Relaxed structures: PbTe

Hydrostatic pressure was applied to PbTe. The atoms and the lattice relaxed at each pressure.

PbTe (Fm-3m), at 1 GPa, relaxed in PBEsol (VASP):
{"group": "Fm-3m", "cell": {"a": 6.397}, "sites": [["Pb", "4b", 0, 0, 0.5], ["Te", "4a", 0, 0, 0]]}

PbTe (Fm-3m), at 1 GPa, relaxed in LDA (CP2K):
{"group": "Fm-3m", "cell": {"a": 6.312}, "sites": [["Pb", "4b", 0, 0, 0.5], ["Te", "4a", 0, 0, 0]]}

PbTe (Fm-3m), at 2 GPa, relaxed in PBEsol (VASP):
{"group": "Fm-3m", "cell": {"a": 6.356}, "sites": [["Pb", "4b", 0, 0, 0.5], ["Te", "4a", 0, 0, 0]]}

PbTe (Fm-3m), at 2 GPa, relaxed in LDA (CP2K):
{"group": "Fm-3m", "cell": {"a": 6.274}, "sites": [["Pb", "4b", 0, 0, 0.5], ["Te", "4a", 0, 0, 0]]}

PbTe (Fm-3m), at 3 GPa, relaxed in PBEsol (VASP):
{"group": "Fm-3m", "cell": {"a": 6.318}, "sites": [["Pb", "4b", 0, 0, 0.5], ["Te", "4a", 0, 0, 0]]}

PbTe (Fm-3m), at 3 GPa, relaxed in LDA (Quantum ESPRESSO):
{"group": "Fm-3m", "cell": {"a": 6.259}, "sites": [["Pb", "4b", 0, 0, 0.5], ["Te", "4a", 0, 0, 0]]}
